Crystal record: Ag4CrSnO6 (P6322)

The starting structure is that of Ag2SnO3 (P6322), with the Sn on one of its sites replaced by Cr.

VASP relaxed the atoms and the lattice in PBE+U, with PBE PAW potentials (O, Cr_pv, Ag, Sn_d), a 520 eV cutoff, Gaussian smearing of 0.05 eV, U = 3.7 eV on Cr d and 5×5×2 k-points along the computed cell's own vectors. r2SCAN was run once at that geometry, with no U, from the same starting spins. Its potential for Cr has the 3p shell in the core. The spins are collinear and spin–orbit coupling is left out, so no moment has an orbital part. An atom's moment is the part within a sphere round it, so the atoms' moments needn't add up to the cell's. In a test, such moments on V to Ni lay typically 0.2 to 0.4 μB from measured ordered moments. In a test, a search of spin orders like the one below ended with antiparallel spins for three in four known antiferromagnets, and with parallel ones for seven in eight ferromagnets.

Computing times, on virtual CPUs of a shared Intel Xeon server
Method | k-points | Work | Runs | Total CPU time
PBE+U (VASP) | 5×5×2 | 1 cell of 24 atoms, relaxed | 4 | 5.6 h
r2SCAN (VASP) | 5×5×2 | 1 cell of 24 atoms, fixed geometry | 1 | 86 min
A total includes any relaxation, mostly from another method's geometry, and further runs for band edges, spin states, other properties or references, whose cells and meshes can differ.

In a metal, r2SCAN tends to overstate moments. The PBE+U formation energy is against the pure elements, each relaxed by the same method but with no U on Cr. It includes the fitted corrections of Wang et al. (2021) that the Materials Project uses: −0.687 eV for each O and −1.999 eV for each Cr. In a test on known compounds, such values lay typically 0.05 eV per atom from measured enthalpies, and over 0.18 in one case of ten. It doesn't show whether the crystal is stable against other compounds.

Net spin moment of the 24-atom cell: PBE+U gives 4.00 μB, r2SCAN gives 4.00 μB
Formation energy: PBE+U gives −1.208 eV/atom
Volume: PBE+U gives 14.27 Å³ per atom

In PBE+U the state given has parallel spins, and no gap or one of under 0.1 eV. Its spins started with sizes of 4 μB on Cr. The crystal was first relaxed from a start with parallel spins, and one other pattern of signs was then tried at that geometry. The first state is the one given. The other had antiparallel spins that cancel, and lay 4 meV per atom of Cr above it. So small a difference leaves the true order open. The relaxation kept the symmetry of the atoms and their starting spins. Any distortions of under 0.02 Å were then averaged out.

The crystal is hexagonal, P6322 (No. 182), with a = 5.595 Å, c = 12.633 Å. These and the sites are of the conventional cell, and the computed one has 24 atoms.

Element | Site | Position | Spin moment in PBE+U (μB) | Spin moment in r2SCAN (μB)
O | 12i | 0.0408, 0.3430, 0.1646 | −0.10 | −0.09
Cr | 2c | 1/3, 2/3, 1/4 | 2.95 | 2.82
Ag | 6g | 0, 0.3259, 0 | −0.03 | −0.02
Ag | 2d | 2/3, 1/3, 1/4 | −0.33 | −0.32
Sn | 2b | 0, 0, 1/4 | 0.02 | 0.03